Relaxed structures: Hg2AuBi

Hydrostatic pressure was applied to Hg2AuBi. The atoms and the lattice relaxed at each pressure.

Hg2AuBi (F-43m), unstable to distortion according to a learned potential, relaxed in r2SCAN (VASP):
{"group": "F-43m", "cell": {"a": 7.28}, "sites": [["Au", "4c", 0.25, 0.25, 0.25], ["Bi", "4a", 0, 0, 0], ["Hg", "4b", 0, 0, 0.5], ["Hg", "4d", 0.25, 0.25, 0.75]]}

Hg2AuBi (F-43m), at 1.5 GPa, relaxed in r2SCAN (VASP):
{"group": "F-43m", "cell": {"a": 7.224}, "sites": [["Au", "4c", 0.25, 0.25, 0.25], ["Bi", "4a", 0, 0, 0], ["Hg", "4b", 0, 0, 0.5], ["Hg", "4d", 0.25, 0.25, 0.75]]}

Hg2AuBi (F-43m), at 1.5 GPa, relaxed in PBE (VASP):
{"group": "F-43m", "cell": {"a": 7.275}, "sites": [["Au", "4c", 0.25, 0.25, 0.25], ["Bi", "4a", 0, 0, 0], ["Hg", "4b", 0, 0, 0.5], ["Hg", "4d", 0.25, 0.25, 0.75]]}

Hg2AuBi (F-43m), at 3 GPa, relaxed in r2SCAN (VASP):
{"group": "F-43m", "cell": {"a": 7.176}, "sites": [["Au", "4c", 0.25, 0.25, 0.25], ["Bi", "4a", 0, 0, 0], ["Hg", "4b", 0, 0, 0.5], ["Hg", "4d", 0.25, 0.25, 0.75]]}

Hg2AuBi (F-43m), at 3 GPa, relaxed in PBE (VASP):
{"group": "F-43m", "cell": {"a": 7.222}, "sites": [["Au", "4c", 0.25, 0.25, 0.25], ["Bi", "4a", 0, 0, 0], ["Hg", "4b", 0, 0, 0.5], ["Hg", "4d", 0.25, 0.25, 0.75]]}

Hg2AuBi (F-43m), at 6 GPa, relaxed in r2SCAN (VASP):
{"group": "F-43m", "cell": {"a": 7.093}, "sites": [["Au", "4c", 0.25, 0.25, 0.25], ["Bi", "4a", 0, 0, 0], ["Hg", "4b", 0, 0, 0.5], ["Hg", "4d", 0.25, 0.25, 0.75]]}

Hg2AuBi (F-43m), at 6 GPa, relaxed in PBE (VASP):
{"group": "F-43m", "cell": {"a": 7.132}, "sites": [["Au", "4c", 0.25, 0.25, 0.25], ["Bi", "4a", 0, 0, 0], ["Hg", "4b", 0, 0, 0.5], ["Hg", "4d", 0.25, 0.25, 0.75]]}
